Relaxed structures: Rb4K2Fe2O5

One point defect at a time was put into Rb4K2Fe2O5: O vacancy (site 2 of 3); O vacancy (site 3 of 3). The perfect cell has 26 atoms. Its lattice was held, and the atoms relaxed.

Rb4K2Fe2O5 (Cm), spin-polarized, relaxed in r2SCAN:
{"group": "Cm", "cell": {"a": 6.98, "b": 11.566, "c": 6.895, "beta": 93.09}, "sites": [["Fe", "2a", 0.1908, 0, 0.1962], ["Fe", "2a", 0.3043, 0.5, 0.8099], ["K", "4b", 0.0026, 0.2169, 0.4951], ["O", "2a", 0.4649, 0.5, 0.0367], ["O", "4b", 0.2138, 0.3622, 0.7085], ["O", "4b", 0.2946, 0.1379, 0.2822], ["Rb", "2a", 0.1641, 0.5, 0.3188], ["Rb", "2a", 0.3463, 0, 0.6712], ["Rb", "4b", 0.0038, 0.2456, 0.9978]]}

Rb4K2Fe2O5 (Cm), spin-polarized, relaxed in r2SCAN+rVV10:
{"group": "Cm", "cell": {"a": 6.933, "b": 11.464, "c": 6.843, "beta": 92.89}, "sites": [["Fe", "2a", 0.192, 0, 0.1954], ["Fe", "2a", 0.3034, 0.5, 0.8101], ["K", "4b", 0.0027, 0.2155, 0.4946], ["O", "2a", 0.4638, 0.5, 0.0379], ["O", "4b", 0.2128, 0.3614, 0.7077], ["O", "4b", 0.2961, 0.1386, 0.2824], ["Rb", "2a", 0.1644, 0.5, 0.3198], ["Rb", "2a", 0.3442, 0, 0.6721], ["Rb", "4b", 0.0045, 0.2463, 0.9976]]}

A neutral O vacancy (site 2 of 3) in Rb4K2Fe2O5 (Cm), 26-atom cell, spin-polarized, relaxed in r2SCAN:
25
Lattice="-6.9788 0 0.1532 3.2688 -5.7828 6.8149 3.2688 5.7828 6.8149" pbc="T T T"
O -0.297 -0.062 0.293
Fe -5.705 -0.012 1.468
O -5.041 1.607 2.023
O -4.948 -1.582 2.051
Rb -2.445 0.115 2.231
K -0.019 -2.545 3.349
K -0.11 2.496 3.442
Rb -4.777 0.085 4.71
O -2.288 1.521 4.725
Fe -1.418 0.406 5.806
Rb 3.246 -3.017 6.858
Rb -0.162 -2.862 6.906
Rb -3.576 2.926 6.906
Rb 0.023 3.019 6.995
O -0.534 -0.086 7.304
Fe 1.094 -0.019 8.224
O 1.833 1.582 8.729
O 1.787 -1.617 8.801
Rb 4.281 -0.114 8.986
K -0.358 -2.462 10.239
K -0.438 2.298 10.157
Rb 2.049 -0.002 11.484
O 4.621 -1.613 11.648
O 4.597 1.56 11.666
Fe 5.217 -0.025 12.354

A neutral O vacancy (site 2 of 3) in Rb4K2Fe2O5 (Cm), 26-atom cell, spin-polarized, relaxed in PBEsol (doubtful):
25
Lattice="-6.9251 0 0.1852 3.2106 -5.7251 6.7328 3.2106 5.7251 6.7328" pbc="T T T"
O -0.309 -0.045 0.31
Fe -5.678 -0.013 1.484
O -4.934 -1.581 2.049
Rb -2.497 0.083 2.217
K -0.043 -2.455 3.35
K -0.14 2.427 3.424
Rb 2.086 0.066 4.627
O -2.388 1.444 4.687
Fe -1.461 0.351 5.679
Rb 3.194 -2.98 6.792
Rb -0.18 -2.825 6.843
Rb -3.608 2.899 6.875
Rb -0.048 2.919 6.913
O -0.322 -0.062 6.955
Fe 1.063 -0.014 8.15
O -1.812 -4.119 8.724
O 1.752 1.579 8.716
O 1.737 -1.592 8.751
Rb -2.671 -0.071 8.978
K -0.445 2.33 10.136
K -0.425 -2.44 10.17
Rb 2.022 -0.02 11.333
O 4.52 -1.589 11.535
O 4.537 1.58 11.552
Fe 5.117 -0.015 12.223

A neutral O vacancy (site 2 of 3) in Rb4K2Fe2O5 (Cm), 26-atom cell, spin-polarized, relaxed in r2SCAN+rVV10 (doubtful):
25
Lattice="-6.9313 0 0.1398 3.2586 -5.7319 6.77 3.2586 5.7319 6.77" pbc="T T T"
O -0.3 -0.036 0.294
Fe -5.66 -0.008 1.443
O -4.924 -1.582 2.029
Rb -2.422 0.096 2.214
K -0.051 -2.478 3.346
K -0.09 2.45 3.415
Rb -4.729 0.055 4.687
O -2.265 1.473 4.674
Fe -1.385 0.396 5.766
Rb 3.274 -2.951 6.806
Rb -0.126 -2.855 6.849
Rb -3.548 2.893 6.841
Rb 0.026 2.996 6.925
O -0.534 -0.125 7.259
Fe 1.1 -0.019 8.16
O 1.828 1.587 8.661
O -1.719 -4.132 8.763
O 1.805 -1.601 8.755
Rb 4.267 -0.089 8.943
K -0.426 2.268 10.068
K -0.331 -2.44 10.163
Rb 2.039 -0.019 11.409
O 4.608 -1.591 11.562
O 4.578 1.572 11.575
Fe 5.195 -0.008 12.27

A neutral O vacancy (site 3 of 3) in Rb4K2Fe2O5 (Cm), 26-atom cell, spin-polarized, relaxed in r2SCAN:
25
Lattice="-6.9788 0 0.1532 3.2688 -5.7828 6.8149 3.2688 5.7828 6.8149" pbc="T T T"
Fe -5.737 -0.384 1.226
O -4.884 -1.513 2.312
Rb -2.361 -0.087 2.357
K -0.084 -2.523 3.416
K -0.2 2.576 3.512
Rb 2.205 -0.13 4.619
O -2.229 1.576 4.931
O -2.122 -1.607 4.962
Fe -1.584 0.01 5.646
Rb 3.092 2.791 6.686
Rb 3.245 -2.932 6.771
Rb -0.188 -2.765 6.852
Rb -0.321 2.868 6.952
O -0.513 0.051 7.178
Fe 1.031 0.028 8.237
O 1.744 -1.57 8.789
O 1.741 1.621 8.805
Rb 4.281 -0.003 8.962
K -0.28 2.443 10.395
K -0.221 -2.298 10.47
Rb 2.095 0.113 11.535
O 4.569 1.63 11.726
O 4.519 -1.583 11.774
Fe 5.264 0.02 12.272
O -0.081 0.07 13.34

A neutral O vacancy (site 3 of 3) in Rb4K2Fe2O5 (Cm), 26-atom cell, spin-polarized, relaxed in PBEsol (doubtful):
25
Lattice="-6.9251 0 0.1852 3.2106 -5.7251 6.7328 3.2106 5.7251 6.7328" pbc="T T T"
Fe -5.67 -0.339 1.303
O -4.77 -1.435 2.318
Rb -2.285 -0.074 2.254
K -0.084 -2.46 3.362
K -0.197 2.488 3.44
Rb -4.698 -0.083 4.743
O -2.101 -1.6 4.942
O -2.209 1.57 4.89
Fe -1.583 0.013 5.61
Rb 3.065 2.822 6.611
Rb 3.17 -2.905 6.673
Rb -0.235 -2.753 6.774
Rb -0.329 2.834 6.869
O -0.595 0.034 7.166
Fe 0.967 0.015 8.147
O 1.668 -1.588 8.662
O 1.691 1.598 8.671
Rb 4.149 0.012 8.879
K -0.296 -2.315 10.296
K -0.309 2.417 10.266
Rb 1.984 0.07 11.512
O 4.468 1.602 11.549
O 4.456 -1.58 11.562
Fe 5.158 0.015 12.11
O -0.341 0.062 13.446

A neutral O vacancy (site 3 of 3) in Rb4K2Fe2O5 (Cm), 26-atom cell, spin-polarized, relaxed in r2SCAN+rVV10:
25
Lattice="-6.9313 0 0.1398 3.2586 -5.7319 6.77 3.2586 5.7319 6.77" pbc="T T T"
Fe -5.686 -0.353 1.219
O -4.842 -1.502 2.288
Rb -2.331 -0.092 2.328
K -0.078 -2.487 3.392
K -0.181 2.53 3.476
Rb 2.192 -0.123 4.604
O -2.106 -1.603 4.917
O -2.209 1.567 4.884
Fe -1.565 0.008 5.601
Rb 3.223 -2.888 6.722
Rb 3.107 2.782 6.651
Rb -0.192 -2.765 6.808
Rb -0.298 2.85 6.898
O -0.5 0.046 7.129
Fe 1.044 0.026 8.175
O 1.755 -1.566 8.733
O 1.753 1.617 8.737
Rb 4.273 0.008 8.909
K -0.261 2.407 10.319
K -0.212 -2.285 10.379
Rb 2.092 0.098 11.444
O 4.545 1.619 11.641
O 4.51 -1.582 11.687
Fe 5.245 0.019 12.192
O -0.06 0.086 13.247
